Relaxed structures: VPb2I6

In VPb2I6, every I atom was replaced by Cl or Br. Each began in the structure of VPb2I6, and the atoms and the lattice relaxed within its symmetry.

VPb2Cl6 (C2/m), spin-polarized, unstable to distortion according to a learned potential, relaxed in rVV10 (our DFT code):
{"group": "C2/m", "cell": {"a": 14.892, "b": 3.912, "c": 8.046, "beta": 92.1}, "sites": [["Cl", "4i", 0.0329, 0, 0.3045], ["Cl", "4i", 0.1063, 0.5, 0.9576], ["Cl", "4i", 0.2497, 0, 0.6941], ["Pb", "4i", 0.1233, 0.5, 0.5983], ["V", "2a", 0, 0, 0]]}

VPb2Br6 (C2/m), spin-polarized, relaxed in rVV10 (our DFT code):
{"group": "C2/m", "cell": {"a": 15.471, "b": 4.075, "c": 8.59, "beta": 91.42}, "sites": [["Br", "4i", 0.0342, 0, 0.3038], ["Br", "4i", 0.1107, 0.5, 0.9576], ["Br", "4i", 0.2482, 0.5, 0.3058], ["Pb", "4i", 0.1222, 0.5, 0.6009], ["V", "2a", 0, 0, 0]]}

VPb2Br6 (C2/m), spin-polarized, relaxed in LDA (CP2K):
{"group": "C2/m", "cell": {"a": 14.987, "b": 3.932, "c": 8.326, "beta": 91.43}, "sites": [["Br", "4i", 0.0341, 0, 0.3026], ["Br", "4i", 0.1102, 0.5, 0.9571], ["Br", "4i", 0.2479, 0.5, 0.3044], ["Pb", "4i", 0.122, 0.5, 0.6001], ["V", "2a", 0, 0, 0]]}

VPb2Br6 (C2/m), held on the lattice of VPb2I6, spin-polarized, relaxed in r2SCAN+rVV10 (our DFT code):
{"group": "C2/m", "cell": {"a": 16.271, "b": 4.335, "c": 10.398, "beta": 103.54}, "sites": [["Br", "4i", 0.0063, 0, 0.2552], ["Br", "4i", 0.1105, 0.5, 0.0388], ["Br", "4i", 0.2258, 0.5, 0.6577], ["Pb", "4i", 0.1462, 0.5, 0.3306], ["V", "2a", 0, 0, 0]]}

VPb2Br6 (C2/m), held on the lattice of VPb2I6, spin-polarized, relaxed in rVV10 (our DFT code):
{"group": "C2/m", "cell": {"a": 16.145, "b": 4.38, "c": 10.408, "beta": 102.33}, "sites": [["Br", "4i", 0.0113, 0, 0.2595], ["Br", "4i", 0.1113, 0.5, 0.0289], ["Br", "4i", 0.2124, 0.5, 0.6521], ["Pb", "4i", 0.1531, 0.5, 0.3282], ["V", "2a", 0, 0, 0]]}
